Relaxed structures: ZrPt2S2Te4

In ZrPt2S2Te4, one S atom in 8 (site 2 of 2) was replaced by P, Se or I. All runs used one cell of 36 atoms, in which the atoms and the lattice relaxed.

ZrPt2S2Te4 (P3m1), relaxed in r2SCAN+rVV10 (VASP):
{"group": "P3m1", "cell": {"a": 3.846, "c": 17.073}, "sites": [["Pt", "1a", 0, 0, 0.696], ["Pt", "1a", 0, 0, 0.986], ["S", "1b", "1/3", "2/3", 0.9227], ["S", "1c", "2/3", "1/3", 0.0501], ["Te", "1b", "1/3", "2/3", 0.2103], ["Te", "1b", "1/3", "2/3", 0.6098], ["Te", "1c", "2/3", "1/3", 0.4261], ["Te", "1c", "2/3", "1/3", 0.7806], ["Zr", "1a", 0, 0, 0.3182]]}

ZrPt2S2Te4 (P3m1), relaxed in rev-vdW-DF2 (VASP):
{"group": "P3m1", "cell": {"a": 3.852, "c": 16.66}, "sites": [["Pt", "1a", 0, 0, 0.0132], ["Pt", "1a", 0, 0, 0.3057], ["S", "1b", "1/3", "2/3", 0.0787], ["S", "1c", "2/3", "1/3", 0.9469], ["Te", "1b", "1/3", "2/3", 0.395], ["Te", "1b", "1/3", "2/3", 0.7921], ["Te", "1c", "2/3", "1/3", 0.2175], ["Te", "1c", "2/3", "1/3", 0.5699], ["Zr", "1a", 0, 0, 0.681]]}

P substituting for S (site 2 of 2) in ZrPt2S2Te4 (P3m1), 1 in 8, relaxed in r2SCAN+rVV10 (VASP):
{"group": "P3m1", "cell": {"a": 7.7, "c": 16.926}, "sites": [["P", "1a", 0, 0, 0.9471], ["Pt", "1c", "2/3", "1/3", 0.0126], ["Pt", "1c", "2/3", "1/3", 0.3044], ["Pt", "3d", 0.1649, 0.3299, 0.0131], ["Pt", "3d", 0.1668, 0.3336, 0.3037], ["S", "1b", "1/3", "2/3", 0.0849], ["S", "3d", 0.0027, 0.5013, 0.9499], ["S", "3d", 0.3274, 0.1637, 0.0745], ["Te", "1a", 0, 0, 0.2187], ["Te", "1a", 0, 0, 0.5738], ["Te", "1b", "1/3", "2/3", 0.3905], ["Te", "1b", "1/3", "2/3", 0.7909], ["Te", "3d", 0.0003, 0.5002, 0.2185], ["Te", "3d", 0.3313, 0.1656, 0.7914], ["Te", "3d", 0.333, 0.1665, 0.3907], ["Te", "3d", 0.5004, 0.0008, 0.5739], ["Zr", "1c", "2/3", "1/3", 0.6835], ["Zr", "3d", 0.1667, 0.3334, 0.6823]]}

P substituting for S (site 2 of 2) in ZrPt2S2Te4 (P3m1), 1 in 8, relaxed in rev-vdW-DF2 (VASP):
{"group": "P3m1", "cell": {"a": 7.705, "c": 16.599}, "sites": [["P", "1a", 0, 0, 0.9441], ["Pt", "1c", "2/3", "1/3", 0.0117], ["Pt", "1c", "2/3", "1/3", 0.3067], ["Pt", "3d", 0.1652, 0.3305, 0.0121], ["Pt", "3d", 0.1668, 0.3336, 0.306], ["S", "1b", "1/3", "2/3", 0.0854], ["S", "3d", 0.0028, 0.5014, 0.9468], ["S", "3d", 0.328, 0.164, 0.0756], ["Te", "1a", 0, 0, 0.2177], ["Te", "1a", 0, 0, 0.5698], ["Te", "1b", "1/3", "2/3", 0.3955], ["Te", "1b", "1/3", "2/3", 0.7927], ["Te", "3d", 0.0003, 0.5001, 0.2175], ["Te", "3d", 0.3309, 0.1655, 0.7933], ["Te", "3d", 0.3333, 0.1666, 0.3956], ["Te", "3d", 0.5005, 0.0009, 0.57], ["Zr", "1c", "2/3", "1/3", 0.6824], ["Zr", "3d", 0.1667, 0.3333, 0.6812]]}

Se substituting for S (site 2 of 2) in ZrPt2S2Te4 (P3m1), 1 in 8, relaxed in r2SCAN+rVV10 (VASP):
{"group": "P3m1", "cell": {"a": 7.71, "c": 17.088}, "sites": [["Pt", "1c", "2/3", "1/3", 0.0149], ["Pt", "1c", "2/3", "1/3", 0.3046], ["Pt", "3d", 0.1667, 0.3334, 0.3041], ["Pt", "3d", 0.1683, 0.3365, 0.0155], ["S", "1b", "1/3", "2/3", 0.0823], ["S", "3d", 0.0024, 0.5012, 0.9518], ["S", "3d", 0.3321, 0.1661, 0.0776], ["Se", "1a", 0, 0, 0.9431], ["Te", "1a", 0, 0, 0.2198], ["Te", "1a", 0, 0, 0.5734], ["Te", "1b", "1/3", "2/3", 0.39], ["Te", "1b", "1/3", "2/3", 0.7885], ["Te", "3d", 0, 0.5, 0.5731], ["Te", "3d", 0.333, 0.1665, 0.3901], ["Te", "3d", 0.3339, 0.1669, 0.7881], ["Te", "3d", 0.5002, 0.0003, 0.2201], ["Zr", "1c", "2/3", "1/3", 0.6805], ["Zr", "3d", 0.1668, 0.3336, 0.6806]]}

Se substituting for S (site 2 of 2) in ZrPt2S2Te4 (P3m1), 1 in 8, relaxed in rev-vdW-DF2 (VASP):
{"group": "P3m1", "cell": {"a": 7.722, "c": 16.686}, "sites": [["Pt", "1c", "2/3", "1/3", 0.014], ["Pt", "1c", "2/3", "1/3", 0.3066], ["Pt", "3d", 0.1667, 0.3334, 0.3061], ["Pt", "3d", 0.1684, 0.3368, 0.0148], ["S", "1b", "1/3", "2/3", 0.0839], ["S", "3d", 0.0025, 0.5012, 0.9488], ["S", "3d", 0.3321, 0.166, 0.0789], ["Se", "1a", 0, 0, 0.9399], ["Te", "1a", 0, 0, 0.2182], ["Te", "1a", 0, 0, 0.5693], ["Te", "1b", "1/3", "2/3", 0.3949], ["Te", "1b", "1/3", "2/3", 0.7907], ["Te", "3d", 0.333, 0.1665, 0.395], ["Te", "3d", 0.3339, 0.167, 0.7902], ["Te", "3d", 0.5, 0, 0.569], ["Te", "3d", 0.5002, 0.0003, 0.2186], ["Zr", "1c", "2/3", "1/3", 0.6795], ["Zr", "3d", 0.1669, 0.3337, 0.6797]]}

I substituting for S (site 2 of 2) in ZrPt2S2Te4 (P3m1), 1 in 8, relaxed in r2SCAN+rVV10 (VASP):
{"group": "P3m1", "cell": {"a": 7.745, "c": 17.461}, "sites": [["I", "1a", 0, 0, 0.9334], ["Pt", "1c", "2/3", "1/3", 0.0255], ["Pt", "1c", "2/3", "1/3", 0.304], ["Pt", "3d", 0.1668, 0.3335, 0.3039], ["Pt", "3d", 0.1691, 0.3382, 0.027], ["S", "1b", "1/3", "2/3", 0.0928], ["S", "3d", 0.0046, 0.5023, 0.9661], ["S", "3d", 0.3282, 0.1641, 0.0863], ["Te", "1a", 0, 0, 0.2218], ["Te", "1a", 0, 0, 0.5676], ["Te", "1b", "1/3", "2/3", 0.3875], ["Te", "1b", "1/3", "2/3", 0.778], ["Te", "3d", 0.0015, 0.5007, 0.222], ["Te", "3d", 0.0015, 0.5008, 0.5664], ["Te", "3d", 0.3332, 0.1666, 0.3873], ["Te", "3d", 0.3369, 0.1684, 0.7756], ["Zr", "1c", "2/3", "1/3", 0.6695], ["Zr", "3d", 0.1669, 0.3338, 0.672]]}

I substituting for S (site 2 of 2) in ZrPt2S2Te4 (P3m1), 1 in 8, relaxed in rev-vdW-DF2 (VASP):
{"group": "P3m1", "cell": {"a": 7.752, "c": 17.07}, "sites": [["I", "1a", 0, 0, 0.931], ["Pt", "1c", "2/3", "1/3", 0.0233], ["Pt", "1c", "2/3", "1/3", 0.3068], ["Pt", "3d", 0.1667, 0.3335, 0.3063], ["Pt", "3d", 0.1694, 0.3389, 0.025], ["S", "1b", "1/3", "2/3", 0.0936], ["S", "3d", 0.0046, 0.5023, 0.9617], ["S", "3d", 0.3292, 0.1646, 0.0865], ["Te", "1a", 0, 0, 0.2208], ["Te", "1a", 0, 0, 0.5643], ["Te", "1b", "1/3", "2/3", 0.3927], ["Te", "1b", "1/3", "2/3", 0.7808], ["Te", "3d", 0.0012, 0.5006, 0.2211], ["Te", "3d", 0.0017, 0.5008, 0.5629], ["Te", "3d", 0.3329, 0.1664, 0.3926], ["Te", "3d", 0.3377, 0.1689, 0.7781], ["Zr", "1c", "2/3", "1/3", 0.6688], ["Zr", "3d", 0.167, 0.3339, 0.6718]]}
